Relaxed structures: ScGaO3

In ScGaO3, every Ga atom was replaced by Y, In or Bi. Each began in the structure of ScGaO3, and the atoms and the lattice relaxed within its symmetry.

ScGaO3 (P63/mmc), unstable to distortion according to a learned potential, relaxed in PBEsol (Quantum ESPRESSO):
{"group": "P6_3/mmc", "cell": {"a": 3.284, "c": 11.699}, "sites": [["Ga", "2c", "1/3", "2/3", 0.25], ["O", "2b", 0, 0, 0.25], ["O", "4f", "1/3", "2/3", 0.0833], ["Sc", "2a", 0, 0, 0]]}

ScYO3 (P63/mmc), unstable to distortion according to a learned potential, relaxed in PBEsol (Quantum ESPRESSO):
{"group": "P6_3/mmc", "cell": {"a": 3.566, "c": 12.513}, "sites": [["O", "2b", 0, 0, 0.25], ["O", "4f", "1/3", "2/3", 0.0711], ["Sc", "2a", 0, 0, 0], ["Y", "2c", "1/3", "2/3", 0.25]]}

ScInO3 (P63/mmc), unstable to distortion according to a learned potential, relaxed in PBEsol (Quantum ESPRESSO):
{"group": "P6_3/mmc", "cell": {"a": 3.481, "c": 12.216}, "sites": [["In", "2c", "1/3", "2/3", 0.25], ["O", "2b", 0, 0, 0.25], ["O", "4f", "1/3", "2/3", 0.0739], ["Sc", "2a", 0, 0, 0]]}

ScInO3 (P63/mmc), unstable to distortion according to a learned potential, relaxed in PBE (CP2K):
{"group": "P6_3/mmc", "cell": {"a": 3.53, "c": 12.424}, "sites": [["In", "2c", "1/3", "2/3", 0.25], ["O", "2b", 0, 0, 0.25], ["O", "4f", "1/3", "2/3", 0.0738], ["Sc", "2a", 0, 0, 0]]}

ScBiO3 (P63/mmc), unstable to distortion according to a learned potential, relaxed in PBEsol (Quantum ESPRESSO):
{"group": "P6_3/mmc", "cell": {"a": 3.688, "c": 12.766}, "sites": [["Bi", "2c", "1/3", "2/3", 0.25], ["O", "2b", 0, 0, 0.25], ["O", "4f", "1/3", "2/3", 0.066], ["Sc", "2a", 0, 0, 0]]}

ScBiO3 (P63/mmc), unstable to distortion according to a learned potential, relaxed in r2SCAN (VASP):
{"group": "P6_3/mmc", "cell": {"a": 3.701, "c": 12.875}, "sites": [["Bi", "2c", "1/3", "2/3", 0.25], ["O", "2b", 0, 0, 0.25], ["O", "4f", "1/3", "2/3", 0.0672], ["Sc", "2a", 0, 0, 0]]}

ScBiO3 (P63/mmc), unstable to distortion according to a learned potential, relaxed in PBE (CP2K):
{"group": "P6_3/mmc", "cell": {"a": 3.746, "c": 13.017}, "sites": [["Bi", "2c", "1/3", "2/3", 0.25], ["O", "2b", 0, 0, 0.25], ["O", "4f", "1/3", "2/3", 0.0659], ["Sc", "2a", 0, 0, 0]]}

ScInO3 (P63/mmc), held on the lattice of ScGaO3, relaxed in PBEsol (Quantum ESPRESSO):
{"group": "P6_3/mmc", "cell": {"a": 3.284, "c": 11.699}, "sites": [["In", "2c", "1/3", "2/3", 0.25], ["O", "2b", 0, 0, 0.25], ["O", "4f", "1/3", "2/3", 0.0743], ["Sc", "2a", 0, 0, 0]]}
